Relaxed structures: SrPbTi2O6

Hydrostatic pressure was applied to SrPbTi2O6. The atoms and the lattice relaxed at each pressure.

SrPbTi2O6 (Pmm2), at 4 GPa, relaxed in PBE (GPAW):
{"group": "Pmm2", "cell": {"a": 3.909, "b": 7.831, "c": 4.015}, "sites": [["O", "1c", 0.5, 0, 0.4791], ["O", "1d", 0.5, 0.5, 0.4953], ["O", "2g", 0, 0.2462, 0.4874], ["O", "2h", 0.5, 0.2412, 0.9809], ["Pb", "1b", 0, 0.5, 0.8965], ["Sr", "1a", 0, 0, 0.941], ["Ti", "2h", 0.5, 0.2474, 0.4356]]}

SrPbTi2O6 (Pmm2), at 8 GPa, relaxed in PBE (GPAW):
{"group": "Pmm2", "cell": {"a": 3.891, "b": 7.791, "c": 3.94}, "sites": [["O", "1c", 0.5, 0, 0.4739], ["O", "1d", 0.5, 0.5, 0.4881], ["O", "2g", 0, 0.2455, 0.481], ["O", "2h", 0.5, 0.2428, 0.9734], ["Pb", "1b", 0, 0.5, 0.9149], ["Sr", "1a", 0, 0, 0.9494], ["Ti", "2h", 0.5, 0.248, 0.4423]]}

SrPbTi2O6 (Pmm2), at 12 GPa, relaxed in PBE (GPAW):
{"group": "Pmm2", "cell": {"a": 3.871, "b": 7.749, "c": 3.894}, "sites": [["O", "1c", 0.5, 0, 0.4704], ["O", "1d", 0.5, 0.5, 0.4811], ["O", "2g", 0, 0.2451, 0.4756], ["O", "2h", 0.5, 0.2437, 0.9688], ["Pb", "1b", 0, 0.5, 0.93], ["Sr", "1a", 0, 0, 0.9541], ["Ti", "2h", 0.5, 0.2482, 0.4477]]}

SrPbTi2O6 (Pmm2), at 16 GPa, relaxed in PBE (GPAW):
{"group": "Pmm2", "cell": {"a": 3.851, "b": 7.708, "c": 3.861}, "sites": [["O", "1c", 0.5, 0, 0.4673], ["O", "1d", 0.5, 0.5, 0.4754], ["O", "2g", 0, 0.2449, 0.4713], ["O", "2h", 0.5, 0.2441, 0.9658], ["Pb", "1b", 0, 0.5, 0.9408], ["Sr", "1a", 0, 0, 0.9581], ["Ti", "2h", 0.5, 0.2484, 0.4519]]}
